Relaxed structures: Cd2HgS2Se

In Cd2HgS2Se, every Hg atom was replaced by Mg, Zn or Pb. Each began in the structure of Cd2HgS2Se, and the atoms and the lattice relaxed within its symmetry.

Cd2HgS2Se (P1), relaxed in HSE06 (our DFT code):
12
Lattice="0.0244 4.0943 0.0396 -7.2811 -0.0426 0.101 3.4968 -1.934 9.5709" pbc="T T T"
Se -7.184 1.901 0.124
Se -3.591 3.996 0.094
Cd -1.45 3.272 1.711
Cd -5.194 1.164 1.776
S -1.82 1.176 3.192
S -5.506 3.138 3.378
Hg -3.71 -0.76 4.88
Cd -0.062 1.72 4.851
S -1.834 -0.865 6.365
S 1.792 1.165 6.414
Hg 1.154 -0.583 7.963
Cd -2.28 1.342 8.02

Cd2HgS2Se (P1), relaxed in PBEsol (our DFT code):
12
Lattice="0.0061 4.0274 0.0329 -7.0923 -0.0103 0.0526 3.4775 -1.9326 9.463" pbc="T T T"
Se -7.028 1.79 0.072
Se -3.532 3.843 0.064
Cd -4.973 1.215 1.719
Cd -1.385 3.221 1.68
S -1.846 1.137 3.166
S -5.422 3.134 3.292
Hg -3.574 -0.612 4.782
Cd -0.037 1.679 4.782
S -1.68 -0.819 6.269
S 1.858 1.141 6.318
Hg 1.191 -0.626 7.845
Cd -2.245 1.343 7.881

Cd2HgS2Se (P1), relaxed in r2SCAN (our DFT code):
12
Lattice="0.0148 4.0753 0.0451 -7.1837 -0.0257 0.0864 3.474 -1.9207 9.5983" pbc="T T T"
Se -7.082 1.833 0.119
Se -3.56 3.928 0.091
Cd -1.389 3.271 1.71
Cd -5.035 1.215 1.785
S -1.839 1.17 3.194
S -5.474 3.159 3.382
Hg -3.649 -0.695 4.876
Cd -0.067 1.687 4.872
S -1.761 -0.826 6.367
S 1.821 1.157 6.432
Hg 1.129 -0.574 7.984
Cd -2.323 1.394 8.033

MgCd2S2Se (P1), relaxed in HSE06 (our DFT code):
12
Lattice="0.0001 3.8568 0.001 -6.6919 0.0005 0.0061 3.3431 -1.9288 9.4504" pbc="T T T"
Cd -5.57 0.639 1.646
Cd -2.237 2.573 1.665
S -1.147 0.644 3.248
S -4.434 2.576 3.248
Mg -3.355 0.643 4.732
Cd 0.008 2.569 4.761
S -2.324 2.572 6.233
S 1.201 0.643 6.299
Mg 2.245 -1.289 7.764
Cd -1.134 0.647 7.773
Se 0.03 -1.283 9.407
Se 3.314 0.636 9.417

MgCd2S2Se (started in P1), relaxed in PBEsol (our DFT code) (doubtful: it relaxed to a cell whose proportions differ from the given one's by over 8%):
{"group": "Cm", "cell": {"a": 19.886, "b": 3.831, "c": 6.632, "beta": 109.4}, "sites": [["Cd", "2a", 0.0786, 0.5, 0.5778], ["Cd", "2a", 0.0796, 0, 0.0801], ["Cd", "2a", 0.2555, 0.5, 0.4196], ["Cd", "2a", 0.415, 0, 0.7497], ["Mg", "2a", 0.2558, 0, 0.924], ["Mg", "2a", 0.417, 0.5, 0.2498], ["S", "2a", 0.3342, 0.5, 0.846], ["S", "2a", 0.3367, 0, 0.3254], ["S", "2a", 0.495, 0.5, 0.6592], ["S", "2a", 0.4959, 0, 0.1676], ["Se", "2a", 0.1677, 0.5, 0.9953], ["Se", "2a", 0.1691, 0, 0.5055]]}

MgCd2S2Se (P1), relaxed in r2SCAN (our DFT code):
12
Lattice="-0.0002 3.8591 0.002 -6.6943 0.0011 0.0058 3.3448 -1.9279 9.4558" pbc="T T T"
Cd -5.575 0.642 1.648
Cd -2.236 2.574 1.665
S -1.144 0.646 3.248
S -4.435 2.579 3.249
Mg -3.355 0.642 4.733
Cd 0.007 2.575 4.763
S -2.324 2.573 6.237
S 1.198 0.647 6.303
Mg 2.242 -1.284 7.771
Cd -1.13 0.647 7.779
Se 0.029 -1.284 9.416
Se 3.317 0.64 9.422

ZnCd2S2Se (P1), relaxed in HSE06 (our DFT code):
12
Lattice="-0.028 4.0015 -0.0038 -6.9991 0.0496 -0.0083 3.5291 -2.0353 9.396" pbc="T T T"
Cd -1.788 3.003 1.596
Cd -5.092 1.131 1.666
S -1.88 0.976 3.219
S -5.202 3.115 3.275
Zn -3.492 0.015 4.723
Cd -0.01 1.869 4.743
S -1.817 -0.916 6.124
S 1.864 0.928 6.301
Zn 1.812 -1.045 7.68
Cd -1.897 1.097 7.744
Se 0.084 -1.913 9.246
Se 3.473 -0.226 9.39

ZnCd2S2Se (P1), relaxed in PBEsol (our DFT code):
12
Lattice="-0.031 3.9502 0.0069 -6.8982 0.055 -0.0186 3.4939 -1.9871 9.2607" pbc="T T T"
Se -0.043 1.641 0.02
Cd -1.604 3.053 1.559
Cd -4.798 1.268 1.653
S -1.916 1.009 3.155
S -5.197 3.155 3.244
Zn -3.461 -0.023 4.648
Cd -0.023 1.735 4.681
S -1.765 -0.859 6.01
S 1.857 0.933 6.232
Zn 1.729 -0.997 7.573
Cd -2.005 1.156 7.629
Se 0.049 1.986 9.101

ZnCd2S2Se (P1), relaxed in r2SCAN (our DFT code):
12
Lattice="-0.0348 3.9811 0.0085 -6.9425 0.0616 -0.0129 3.5104 -2.0023 9.3906" pbc="T T T"
Se -0.044 1.672 0.018
Cd -1.616 3.089 1.581
Cd -4.85 1.268 1.682
S -1.939 1.024 3.195
S -5.235 3.176 3.3
Zn -3.485 -0.019 4.714
Cd -0.032 1.731 4.754
S -1.779 -0.856 6.091
S 1.868 0.934 6.331
Zn 1.736 -1.006 7.69
Cd -2.01 1.168 7.736
Se 0.039 2.022 9.236

ZnCd2S2Se (P1), relaxed in LDA (SIESTA):
12
Lattice="-0.0474 3.8542 0.0294 -6.7028 0.0825 -0.0325 3.4246 -1.8972 9.2049" pbc="T T T"
Se -0.01 1.51 0.059
Cd -1.341 3.141 1.575
Cd -4.458 1.434 1.653
S -2.007 1.107 3.088
S -5.24 3.192 3.244
Zn -3.422 -0.066 4.592
Cd -0.05 1.434 4.666
S -1.628 -0.731 5.89
S 1.866 0.951 6.254
Cd -2.004 1.225 7.532
Zn 1.645 -0.932 7.578
Se 0.023 1.858 9.111

Cd2PbS2Se (P1), relaxed in PBEsol (our DFT code) (doubtful: two programs disagree under PBEsol):
12
Lattice="0.0129 3.9987 -0.0233 -7.0498 -0.0232 -0.0265 3.5589 -2.0441 9.8375" pbc="T T T"
Se -3.518 3.359 0.289
Cd -4.828 1.343 1.679
Cd -1.101 3.257 1.69
S -5.884 3.306 3.091
S -1.988 1.237 3.247
Pb -3.499 -0.739 4.812
Cd 0.024 1.566 4.808
S 2.085 1.278 6.305
S -1.336 -0.936 6.671
Pb 1.166 -0.717 8.154
Cd -2.11 1.216 8.224
Se -3.396 -0.593 9.732

Cd2PbS2Se (P1), relaxed in r2SCAN (our DFT code) (doubtful: two programs disagree under PBEsol):
12
Lattice="0.0207 4.0429 -0.0302 -7.1673 -0.0368 -0.035 3.6257 -2.0765 9.9782" pbc="T T T"
Se -3.565 3.409 0.277
Cd -4.947 1.336 1.644
Cd -1.129 3.255 1.75
S -5.939 3.291 3.11
S -1.975 1.215 3.314
Pb -3.56 -0.774 4.886
Cd 0.042 1.618 4.869
S 2.115 1.282 6.374
S -1.358 -0.983 6.777
Pb 1.196 -0.742 8.259
Cd -2.115 1.215 8.341
Se -3.464 -0.542 9.844

Cd2PbS2Se (P1), held on the lattice of Cd2HgS2Se, relaxed in HSE06 (our DFT code):
12
Lattice="0.0242 4.0949 0.0407 -7.2793 -0.0422 0.0988 3.499 -1.9319 9.5706" pbc="T T T"
Se -3.615 3.396 0.415
Cd -5.064 1.33 1.701
Cd -1.178 3.318 1.788
S -6.088 3.329 3.109
S -2.04 1.275 3.305
Pb -3.713 -0.705 4.776
Cd -0.058 1.83 4.806
S 2.054 1.396 6.176
S -1.506 -0.858 6.574
Pb 1.06 -0.62 7.984
Cd -2.325 1.411 8.142
Se -3.692 -0.351 9.555

Cd2PbS2Se (P1), held on the lattice of Cd2HgS2Se, relaxed in PBEsol (our DFT code):
12
Lattice="0.0066 4.0277 0.0331 -7.0926 -0.0112 0.0527 3.4773 -1.9318 9.4624" pbc="T T T"
Se -3.585 3.339 0.369
Cd -1.136 3.354 1.655
Cd -4.854 1.358 1.752
S 1.052 -0.595 3.057
S -2.096 1.34 3.161
Pb -3.562 -0.658 4.673
Cd -0.028 1.473 4.705
S 2.107 1.375 6.169
S -1.349 -0.767 6.395
Pb 1.093 -0.62 7.902
Cd -2.261 1.389 7.952
Se -3.489 -0.487 9.458

Cd2PbS2Se (P1), held on the lattice of Cd2HgS2Se, relaxed in r2SCAN (our DFT code):
12
Lattice="0.0146 4.0749 0.0449 -7.1837 -0.0254 0.0866 3.4739 -1.9211 9.5982" pbc="T T T"
Se -3.606 3.374 0.404
Cd -1.16 3.379 1.727
Cd -4.936 1.372 1.767
S 1.073 -0.606 3.066
S -2.11 1.345 3.263
Pb -3.622 -0.668 4.779
Cd -0.03 1.582 4.768
S 2.083 1.406 6.249
S -1.425 -0.814 6.537
Pb 1.067 -0.607 8.008
Cd -2.325 1.414 8.125
Se -3.594 -0.433 9.619

Cd2PbS2Se (P1), held on the lattice of Cd2HgS2Se, relaxed in LDA (SIESTA):
12
Lattice="-0.0095 3.9101 0.0214 -6.7605 0.0164 0.0565 3.3182 -1.9158 9.3882" pbc="T T T"
Se -6.569 1.318 0.083
Se -3.547 3.26 0.276
Cd -1.124 3.273 1.524
Cd -4.55 1.318 1.885
S -2.103 1.331 2.993
S 0.906 3.272 3.144
Pb -3.394 -0.619 4.609
Cd -0.06 1.325 4.727
S -1.175 -0.616 6.251
S -4.572 1.345 6.275
Cd -2.289 1.352 7.766
Pb 1.062 -0.616 7.916
